Relaxed structures: Rh3Pb2Se2

In Rh3Pb2Se2, one Pb atom in 8 (6-fold site) was replaced by Al, Mn or As. All runs used one cell of 28 atoms, in which the atoms and the lattice relaxed.

Rh3Pb2Se2 (R-3m), relaxed in r2SCAN (VASP):
{"group": "R-3m", "cell": {"a": 5.778, "c": 14.608}, "sites": [["Pb", "3a", 0, 0, 0], ["Pb", "3b", 0, 0, 0.5], ["Rh", "9e", 0, 0.5, 0], ["Se", "6c", 0, 0, 0.2127]]}

Al substituting for Pb (6-fold site) in Rh3Pb2Se2 (R-3m), 1 in 8, relaxed in r2SCAN (VASP):
{"group": "R-3m", "cell": {"a": 11.521, "c": 14.437}, "sites": [["Al", "3b", 0, 0, 0.5], ["Pb", "3a", 0, 0, 0], ["Pb", "9d", 0, 0.5, 0.5], ["Pb", "9e", 0, 0.5, 0], ["Rh", "18f", 0, 0.2519, 0], ["Rh", "18h", 0.0811, 0.1622, 0.6523], ["Se", "6c", 0, 0, 0.2204], ["Se", "18h", 0.0046, 0.5023, 0.7909]]}

Al substituting for Pb (6-fold site) in Rh3Pb2Se2 (R-3m), 1 in 8, relaxed in PBEsol (VASP):
{"group": "R-3m", "cell": {"a": 11.401, "c": 14.271}, "sites": [["Al", "3b", 0, 0, 0.5], ["Pb", "3a", 0, 0, 0], ["Pb", "9d", 0, 0.5, 0.5], ["Pb", "9e", 0, 0.5, 0], ["Rh", "18f", 0, 0.2517, 0], ["Rh", "18h", 0.0814, 0.1629, 0.6547], ["Se", "6c", 0, 0, 0.2175], ["Se", "18h", 0.0034, 0.5017, 0.792]]}

Mn substituting for Pb (6-fold site) in Rh3Pb2Se2 (R-3m), 1 in 8, spin-polarized, relaxed in r2SCAN (VASP):
{"group": "R-3m", "cell": {"a": 11.482, "c": 14.575}, "sites": [["Mn", "3b", 0, 0, 0.5], ["Pb", "3a", 0, 0, 0], ["Pb", "9d", 0, 0.5, 0.5], ["Pb", "9e", 0, 0.5, 0], ["Rh", "18f", 0, 0.2518, 0], ["Rh", "18h", 0.0823, 0.1647, 0.6666], ["Se", "6c", 0, 0, 0.2116], ["Se", "18h", 0.0052, 0.5026, 0.2125]]}

Mn substituting for Pb (6-fold site) in Rh3Pb2Se2 (R-3m), 1 in 8, spin-polarized, relaxed in PBEsol (VASP):
{"group": "R-3m", "cell": {"a": 11.37, "c": 14.378}, "sites": [["Mn", "3b", 0, 0, 0.5], ["Pb", "3a", 0, 0, 0], ["Pb", "9d", 0, 0.5, 0.5], ["Pb", "9e", 0, 0.5, 0], ["Rh", "18f", 0, 0.2516, 0], ["Rh", "18h", 0.0823, 0.1647, 0.6667], ["Se", "6c", 0, 0, 0.21], ["Se", "18h", 0.0056, 0.5028, 0.2109]]}

As substituting for Pb (6-fold site) in Rh3Pb2Se2 (R-3m), 1 in 8, relaxed in r2SCAN (VASP):
{"group": "R-3m", "cell": {"a": 11.57, "c": 14.391}, "sites": [["As", "3b", 0, 0, 0.5], ["Pb", "3a", 0, 0, 0], ["Pb", "9d", 0, 0.5, 0.5], ["Pb", "9e", 0, 0.5, 0], ["Rh", "18f", 0, 0.2529, 0], ["Rh", "18h", 0.0803, 0.1605, 0.6461], ["Se", "6c", 0, 0, 0.2224], ["Se", "18h", 0.0098, 0.5049, 0.7915]]}

As substituting for Pb (6-fold site) in Rh3Pb2Se2 (R-3m), 1 in 8, relaxed in PBEsol (VASP):
{"group": "R-3m", "cell": {"a": 11.442, "c": 14.223}, "sites": [["As", "3b", 0, 0, 0.5], ["Pb", "3a", 0, 0, 0], ["Pb", "9d", 0, 0.5, 0.5], ["Pb", "9e", 0, 0.5, 0], ["Rh", "18f", 0, 0.253, 0], ["Rh", "18h", 0.0806, 0.1611, 0.6482], ["Se", "6c", 0, 0, 0.2196], ["Se", "18h", 0.0091, 0.5045, 0.7928]]}
